Relaxed structures: Ge4STe3

The amount of Bi in Ge4STe3 was varied, by putting it in place of one Te atom (site 1 of 3) in cells of 32 and 16 atoms. In each cell the atoms and the lattice relaxed.

Ge4STe3 (Pm), relaxed in PBEsol (GPAW):
{"group": "Pm", "cell": {"a": 4.209, "b": 4.063, "c": 11.664, "beta": 92.25}, "sites": [["Ge", "1a", 0.2779, 0, 0.621], ["Ge", "1a", 0.3241, 0, 0.1254], ["Ge", "1b", 0.74, 0.5, 0.3511], ["Ge", "1b", 0.7771, 0.5, 0.8721], ["S", "1b", 0.6934, 0.5, 0.1372], ["Te", "1a", 0.2091, 0, 0.3789], ["Te", "1a", 0.2443, 0, 0.8831], ["Te", "1b", 0.7341, 0.5, 0.6311]]}

Ge4STe3 (Pm), relaxed in RPBE (SIESTA):
{"group": "Pm", "cell": {"a": 4.538, "b": 4.205, "c": 12.466, "beta": 97.25}, "sites": [["Ge", "1a", 0.2853, 0, 0.6123], ["Ge", "1a", 0.3211, 0, 0.1229], ["Ge", "1b", 0.7483, 0.5, 0.3517], ["Ge", "1b", 0.8141, 0.5, 0.8643], ["S", "1b", 0.6674, 0.5, 0.1481], ["Te", "1a", 0.1886, 0, 0.3796], ["Te", "1a", 0.2535, 0, 0.8871], ["Te", "1b", 0.7217, 0.5, 0.634]]}

Bi substituting for Te (site 1 of 3) in Ge4STe3 (Pm), 8.33% Bi, relaxed in PBEsol (GPAW):
32
Lattice="-8.4 0 -0.0067 -4.2 -8.1065 -0.0034 3.4333 0 11.6972" pbc="T T T"
Te -9.652 -4.051 1.36
Te -5.449 -4.054 1.371
Te -5.452 -0.002 1.363
Te -1.249 0.001 1.375
Ge -7.632 -6.08 1.544
Ge -3.43 -6.08 1.51
Ge -7.625 -2.021 1.541
Ge -3.425 -2.032 1.544
Te -7.628 -6.08 4.292
Bi -3.442 -6.08 4.321
Te -7.621 -2.022 4.296
Te -3.421 -2.031 4.299
Ge -5.635 -8.095 4.439
Ge -5.635 -4.065 4.439
Ge -1.452 -4.051 4.47
Ge -5.652 -0.002 4.466
Te -5.549 -4.048 7.253
Te -1.336 -4.049 7.276
Te -5.536 -0.004 7.273
Te -1.349 -0.006 7.256
Ge -7.703 -6.08 7.565
Ge -3.535 -6.08 7.553
Ge -3.521 -2.04 7.58
Ge 0.679 -2.013 7.583
S -7.65 -6.08 9.995
S -3.538 -6.08 10.028
S -3.489 -2.037 10.017
S 0.711 -2.016 10.02
Ge -6.132 -8.097 10.238
Ge -1.994 -8.101 10.247
Ge -6.132 -4.063 10.238
Ge -1.994 -4.059 10.247

Bi substituting for Te (site 1 of 3) in Ge4STe3 (Pm), 8.33% Bi, relaxed in RPBE (SIESTA):
32
Lattice="-9.2632 0 0.4095 -4.6316 -8.3437 0.2047 3.2061 0 12.2049" pbc="T T T"
Te -1.344 -0.008 1.451
Te -5.976 -4.163 1.656
Ge -4.015 -6.258 1.848
Te -10.588 -8.34 1.861
Te -10.588 -4.175 1.861
Ge -3.982 -2.077 1.851
Ge -8.611 -6.258 2.048
Ge -8.613 -2.094 2.055
Bi -3.927 -6.258 4.731
Te -3.824 -2.047 4.686
Te -8.474 -6.258 4.883
Ge -1.955 -4.156 4.89
Te -8.456 -2.125 4.891
Ge -6.498 -8.287 5.07
Ge -6.498 -4.229 5.07
Ge -6.587 -0.016 5.095
Te -1.748 -4.159 7.756
Te -6.396 -8.34 7.951
Te -6.396 -4.175 7.951
Ge 0.218 -2.077 7.993
Te -6.38 -0.012 7.961
Ge -4.43 -6.258 8.172
Ge -4.414 -2.095 8.197
Ge -9.04 -6.258 8.386
S 0.379 -2.075 10.485
S -4.283 -6.258 10.697
S -4.253 -2.097 10.69
S -8.861 -6.258 10.875
Ge -2.724 -8.332 10.963
Ge -2.724 -4.183 10.963
Ge -2.699 0 10.957
Ge -7.33 -4.172 11.162

Bi substituting for Te (site 1 of 3) in Ge4STe3 (Pm), 16.7% Bi, relaxed in PBEsol (GPAW):
16
Lattice="4.1912 4.0576 0.0129 4.1912 -4.0576 0.0129 -3.4542 0 -11.8143" pbc="T T T"
Te -0.489 0.015 -10.478
Te 3.702 -0.015 -10.465
Ge 1.471 -2.029 -10.313
Ge 1.559 2.029 -10.213
Bi 1.441 -2.029 -7.471
Te 1.536 2.029 -7.454
Ge -0.71 -0.025 -7.245
Ge 3.481 0.025 -7.232
Te -0.584 -0.01 -4.49
Te 3.607 0.01 -4.477
Ge 1.452 -2.029 -4.125
Ge 1.461 2.029 -4.114
S 5.653 -2.029 -1.678
S 5.66 2.029 -1.66
Ge 2.998 0.003 -1.453
Ge 7.19 -0.003 -1.44

Bi substituting for Te (site 1 of 3) in Ge4STe3 (Pm), 16.7% Bi, relaxed in RPBE (SIESTA):
16
Lattice="4.5164 4.183 -0.2113 4.5164 -4.183 -0.2113 -3.0882 0 -12.4401" pbc="T T T"
Te 4.625 -0.016 -11.48
Te 0.109 0.016 -11.269
Ge 2.047 -2.091 -10.97
Ge 2.091 2.091 -10.936
Bi 1.972 -2.091 -8.074
Te 2.141 2.091 -8.079
Ge 4.059 0.043 -7.791
Ge -0.457 -0.043 -7.58
Te 4.188 0.017 -4.973
Te -0.329 -0.017 -4.762
Ge 1.659 -2.091 -4.463
Ge 1.686 2.091 -4.497
S 6.29 2.091 -2.182
S 1.791 2.091 -2.025
Ge 7.843 -0.006 -1.911
Ge 3.327 0.006 -1.699
